Relaxed structures: Cd2HgZn3S6

The amount of Cl in Cd2HgZn3S6 was varied, by putting it in place of one S atom (site 4 of 6) in cells of 24 and 12 atoms. In each cell the atoms and the lattice relaxed.

Cd2HgZn3S6 (Pm), relaxed in WC (SIESTA):
{"group": "Pm", "cell": {"a": 6.815, "b": 3.942, "c": 9.73, "beta": 90.1}, "sites": [["Cd", "1b", 0.4954, 0.5, 0.9944], ["Cd", "1b", 0.833, 0.5, 0.656], ["Hg", "1a", 0.0039, 0, 0.0039], ["S", "1a", 0.019, 0, 0.7463], ["S", "1a", 0.3344, 0, 0.419], ["S", "1a", 0.6615, 0, 0.0962], ["S", "1b", 0.1715, 0.5, 0.1089], ["S", "1b", 0.4835, 0.5, 0.7372], ["S", "1b", 0.831, 0.5, 0.3993], ["Zn", "1a", 0.3353, 0, 0.6581], ["Zn", "1a", 0.6616, 0, 0.3344], ["Zn", "1b", 0.1701, 0.5, 0.3462]]}

Cl substituting for S (site 4 of 6) in Cd2HgZn3S6 (Pm), 8.33% Cl, relaxed in r2SCAN (our DFT code):
24
Lattice="0 -7.9544 0 -6.8893 -3.9772 0.0089 0.0124 3.9772 -10.0291" pbc="T T T"
S -4.566 -3.977 -9.028
Cl -4.52 0 -8.963
S -1.167 -1.924 -8.86
S -1.167 1.924 -8.86
Zn -4.536 -3.977 -6.683
Zn -4.558 -7.954 -6.49
Zn -1.179 -5.961 -6.546
Zn -1.179 -1.994 -6.546
S -5.711 -5.965 -6.023
S -5.711 -1.989 -6.023
S -2.301 -3.977 -5.787
S -2.31 0 -5.779
Cd -5.695 -5.975 -3.477
Cd -5.695 -1.979 -3.477
Zn -2.285 -3.977 -3.424
Zn -2.293 0 -3.431
S -0.094 0 -2.692
S -3.309 -5.96 -2.597
S -0.1 -3.977 -2.6
S -3.309 -1.995 -2.597
Cd -3.337 -9.845 -0.069
Hg -0.351 -7.954 -0.138
Cd -3.337 -6.063 -0.069
Hg -0.043 -3.977 -0.072

Cl substituting for S (site 4 of 6) in Cd2HgZn3S6 (Pm), 8.33% Cl, relaxed in PBEsol (our DFT code):
24
Lattice="0 -7.9047 0 -6.8471 -3.9523 0.0078 0.0109 3.9523 -9.924" pbc="T T T"
S -4.534 -3.952 -8.939
Cl -4.516 0 -8.881
S -1.155 -1.912 -8.789
S -1.155 1.912 -8.789
Zn -4.508 -3.952 -6.606
Zn -1.167 -5.918 -6.478
Zn -1.167 -1.986 -6.478
Zn -4.528 -7.905 -6.417
S -5.678 -5.923 -5.957
S -5.678 -1.981 -5.957
S -2.285 -3.952 -5.738
S -2.282 0 -5.73
Cd -5.668 -5.934 -3.431
Zn -2.276 -3.952 -3.39
Cd -5.668 -1.971 -3.431
Zn -2.28 0 -3.391
S -3.295 -5.922 -2.58
S -0.102 -3.952 -2.576
S -3.295 -1.983 -2.58
S -0.095 0 -2.612
Cd -3.324 -9.791 -0.076
Hg -0.352 -7.905 -0.107
Cd -3.324 -6.019 -0.076
Hg -0.017 -3.952 -0.074

Cl substituting for S (site 4 of 6) in Cd2HgZn3S6 (Pm), 8.33% Cl, relaxed in HSE06 (our DFT code):
24
Lattice="0 -8.0211 0 -6.932 -4.0106 0.0081 0.0113 4.0106 -10.0254" pbc="T T T"
S -4.597 -4.011 -9.047
Cl -4.538 0 -8.981
S -1.176 -1.939 -8.894
S -1.176 1.939 -8.894
Zn -4.567 -4.011 -6.68
Zn -1.184 -6.01 -6.558
Zn -1.184 -2.011 -6.558
Zn -4.59 -8.021 -6.481
S -5.746 -6.016 -6.011
S -5.746 -2.005 -6.011
S -2.312 -4.011 -5.796
S -2.322 0 -5.786
Cd -5.744 -6.022 -3.458
Cd -5.744 -1.999 -3.458
Zn -2.295 -4.011 -3.414
Zn -2.301 0 -3.423
S -0.086 0 -2.664
S -3.341 -6.01 -2.599
S -0.09 -4.011 -2.586
S -3.341 -2.011 -2.599
Cd -3.366 -9.924 -0.071
Hg -0.348 -8.021 -0.11
Cd -3.366 -6.119 -0.071
Hg -0.037 -4.011 -0.05

Cl substituting for S (site 4 of 6) in Cd2HgZn3S6 (Pm), 8.33% Cl, relaxed in WC (SIESTA):
24
Lattice="0 -7.9049 0 -6.7907 -3.9524 -0.0038 -0.006 3.9524 -9.9054" pbc="T T T"
S -4.489 -3.952 -8.939
Cl -4.612 0 -8.925
S -1.149 -1.884 -8.755
S -1.149 1.884 -8.755
Zn -4.463 -3.952 -6.61
Zn -4.495 -7.905 -6.44
Zn -1.164 -5.922 -6.439
Zn -1.164 -1.983 -6.439
S -5.626 -5.92 -5.97
S -5.626 -1.985 -5.97
S -2.265 -3.952 -5.729
S -2.268 0 -5.715
Cd -5.616 -5.929 -3.452
Cd -5.616 -1.976 -3.452
Zn -2.262 -3.952 -3.391
Zn -2.254 0 -3.375
S -3.255 -5.92 -2.579
S -0.09 -3.952 -2.576
S -3.255 -1.985 -2.579
S -0.078 0 -2.57
Hg -6.786 -7.905 -0.097
Hg -0.492 -7.905 -0.101
Cd -3.294 -5.985 -0.072
Cd -3.294 -1.919 -0.072

Cl substituting for S (site 4 of 6) in Cd2HgZn3S6 (Pm), 16.7% Cl, relaxed in r2SCAN (our DFT code):
12
Lattice="0 -3.9607 0 6.8669 0 0.0646 0.0961 0 10.2665" pbc="T T T"
Cl 2.504 0 1.23
S 5.728 -1.98 1.278
Zn 5.648 -1.98 3.584
Zn 2.336 0 3.669
S 1.153 -1.98 4.1
S 4.556 0 4.416
Cd 1.184 -1.98 6.672
Zn 4.59 0 6.773
S 6.762 0 7.518
S 3.556 -1.98 7.636
Cd 3.782 -1.98 10.149
Hg 6.894 0 10.16

Cl substituting for S (site 4 of 6) in Cd2HgZn3S6 (Pm), 16.7% Cl, relaxed in PBEsol (our DFT code):
12
Lattice="0 -3.9415 0 6.8166 0 0.0416 0.0621 0 10.1508" pbc="T T T"
S 5.67 -1.971 1.218
Cl 2.415 0 1.187
Zn 5.621 -1.971 3.527
Zn 2.322 0 3.62
S 1.143 -1.971 4.06
S 4.542 0 4.336
Cd 1.171 -1.971 6.606
Zn 4.564 0 6.683
S 3.534 -1.971 7.509
S 6.725 0 7.47
Cd 3.666 -1.971 10.013
Hg 6.746 0 10.042

Cl substituting for S (site 4 of 6) in Cd2HgZn3S6 (Pm), 16.7% Cl, relaxed in HSE06 (our DFT code):
12
Lattice="0 -3.9936 0 6.9224 0 0.0565 0.0847 0 10.2597" pbc="T T T"
S 5.766 -1.997 1.228
Cl 2.537 0 1.209
Zn 5.695 -1.997 3.557
Zn 2.35 0 3.673
S 1.16 -1.997 4.112
S 4.595 0 4.393
Cd 1.168 -1.997 6.691
Zn 4.629 0 6.767
S 6.816 0 7.529
S 3.568 -1.997 7.62
Cd 3.783 -1.997 10.131
Hg 6.94 0 10.172

Cl substituting for S (site 4 of 6) in Cd2HgZn3S6 (Pm), 16.7% Cl, relaxed in WC (SIESTA):
12
Lattice="0 -3.9517 0 6.6498 0 0.1433 0.2113 0 10.2048" pbc="T T T"
Cl 2.175 0 1.084
S 5.615 -1.976 1.476
Zn 2.464 0 3.537
Zn 5.681 -1.976 3.766
S 1.351 -1.976 4.067
S 4.597 0 4.481
Cd 1.286 -1.976 6.593
Zn 4.554 0 6.828
S 3.568 -1.976 7.62
S 6.72 0 7.624
Hg 6.131 0 10.09
Cd 3.78 -1.976 10.167
